Crystal record: Cr2CoB2 (P4/mbm)

The starting structure is a calculated one from the Alexandria database (agm002958565).

Method
Structure relaxed by r2SCAN in our DFT code. Also run on that structure: the hybrid HSE06 (our DFT code). Relaxed separately: PBEsol (our DFT code).

Computing times, on virtual CPUs of a shared AMD EPYC server
Method | k-points | One run
r2SCAN (our DFT code) | 6×6×10 | 59 s on 2 CPUs
r2SCAN (VASP) | 6×6×10 | not given
PBEsol (our DFT code) | 6×6×10 | 56 s on 1 CPU
r2SCAN+rVV10 (our DFT code) | 6×6×10 | 73 s on 1 CPU
HSE06 (our DFT code) | 6×6×10 | 82 s on 8 CPUs
HISS (our DFT code) | 6×6×10 | 91 s on 8 CPUs
PBEsol+DMFT (w2dynamics) | 12×6×6 | not given
One run is the wall time to compute the 10-atom cell from scratch, at fixed geometry with those k-points, plus any analysis of its bands, orbitals and charges, which differs between methods. DMFT's k-points and times are for primitive cells, which can have fewer atoms, and one run covers its bands and all the iterations of its loop.

r2SCAN tends to overstate a metal's moments. HSE06 tends to make a metal's bands too wide and its moments too large, so a GGA is often nearer to measurement. The density of states is a broadened average over interpolated bands, and can be 20% or more from the value at the Fermi level itself. The spins were started parallel, and another order may lie lower.

Properties
Formation energy (eV/atom): r2SCAN gives −0.321, PBEsol gives −0.453
Spin moment per atom (μB): r2SCAN gives 0.92, HSE06 gives 0.99, PBEsol gives 0.10
Volume per atom (Å³): r2SCAN gives 8.95, PBEsol gives 8.47
Bulk modulus (GPa): PBEsol gives 321
Density of states at E_F (states/eV per atom): r2SCAN gives 0.51, HSE06 gives 0.14, PBEsol gives 0.91

It has no band gap in r2SCAN, and the states at the Fermi level are mainly Cr d. It has none in HSE06 or HISS either. Local-orbital PBEsol in the program CP2K has no result, as it failed a test of convergence. Dynamical mean-field theory (PBEsol+DMFT in w2dynamics; U = 7.3 eV and J = 0.88 eV on Co d; U = 4.5 eV and J = 0.7 eV on Cr d) describes the paramagnet at 600 K. Such results depend on U and J. The paramagnet is a Fermi liquid. It has a mass enhancement of 1.7 and no large unscreened d moment.

Stability
At 0 K, PBEsol finds no imaginary vibration at the zone centre, though the machine-learned potential SevenNet-l3i5 finds it unstable, with imaginary vibration in a supercell of 80 atoms (down to 45i cm⁻¹).

Structure
The crystal is tetragonal (P4/mbm). Its primitive cell in POSCAR format:
Cr2CoB2
1.0
5.4835 0 0
0 5.4835 0
0 0 2.9756
B Cr Co
4 4 2
Direct
0.3843 0.8843 0.5
0.6157 0.1157 0.5
0.1157 0.3843 0.5
0.8843 0.6157 0.5
0.1734 0.6734 0
0.8266 0.3266 0
0.3266 0.1734 0
0.6734 0.8266 0
0 0 0.5
0.5 0.5 0.5